Relaxed structures: SnSiGeO6

Biaxial strain was applied to SnSiGeO6 in the (010) plane. Positive strain is tensile. Indices refer to the conventional cell of the ordered crystal (P1). The atoms and the rest of the lattice relaxed, so that the only stress is the imposed one.

SnSiGeO6 (P1), +0.8% biaxial strain in the (010) plane, relaxed in PBEsol (VASP):
9
Lattice="-4.9326 -0.0007 0.0026 -2.4247 0.0286 4.5554 -0.0439 5.8174 0.0027" pbc="T T T"
Sn -2.74 3.85 0.004
O -1.611 5.362 0.491
O -3.839 3.134 1.439
O -4.34 0.539 2.012
Ge -6.033 0.085 2.081
Si -3.567 1.91 2.492
O -1.972 1.533 2.568
O -6.371 4.578 3.196
O -4.065 2.391 3.963

SnSiGeO6 (P1), +1.6% biaxial strain in the (010) plane, relaxed in PBEsol (VASP):
9
Lattice="-4.9718 -0.0007 0.0049 -2.4462 0.0295 4.5193 -0.0442 5.8636 0.0034" pbc="T T T"
Sn -2.744 3.88 0.005
O -1.631 5.411 0.476
O -3.848 3.159 1.435
O -4.4 0.568 1.984
Ge -6.086 0.093 2.066
Si -3.601 1.92 2.476
O -2.012 1.52 2.563
O -6.399 4.611 3.163
O -4.101 2.407 3.947

SnSiGeO6 (P1), +2.4% biaxial strain in the (010) plane, relaxed in PBEsol (VASP):
9
Lattice="-5.0109 -0.0007 0.0061 -2.4662 0.0329 4.4837 -0.0446 5.9097 0.0073" pbc="T T T"
Sn -2.747 3.91 0.009
O -1.649 5.458 0.463
O -3.855 3.188 1.435
Ge -1.128 0.103 2.042
O -4.461 0.603 1.956
Si -3.635 1.931 2.462
O -2.054 1.506 2.558
O -6.424 4.646 3.132
O -4.135 2.424 3.932

SnSiGeO6 (P1), +2.4% biaxial strain in the (010) plane, other dimensions held, relaxed in PBEsol (VASP):
9
Lattice="-5.0109 -0.0007 -0.001 -2.4598 0.0288 4.5883 -0.0446 5.9097 0.0024" pbc="T T T"
Sn -2.749 3.913 0.002
O -1.636 5.425 0.533
O -3.847 3.162 1.421
O -4.464 0.594 2.023
Ge -6.141 0.087 2.114
Si -3.636 1.938 2.488
O -2.056 1.507 2.586
O -6.417 4.669 3.24
O -4.128 2.456 3.952
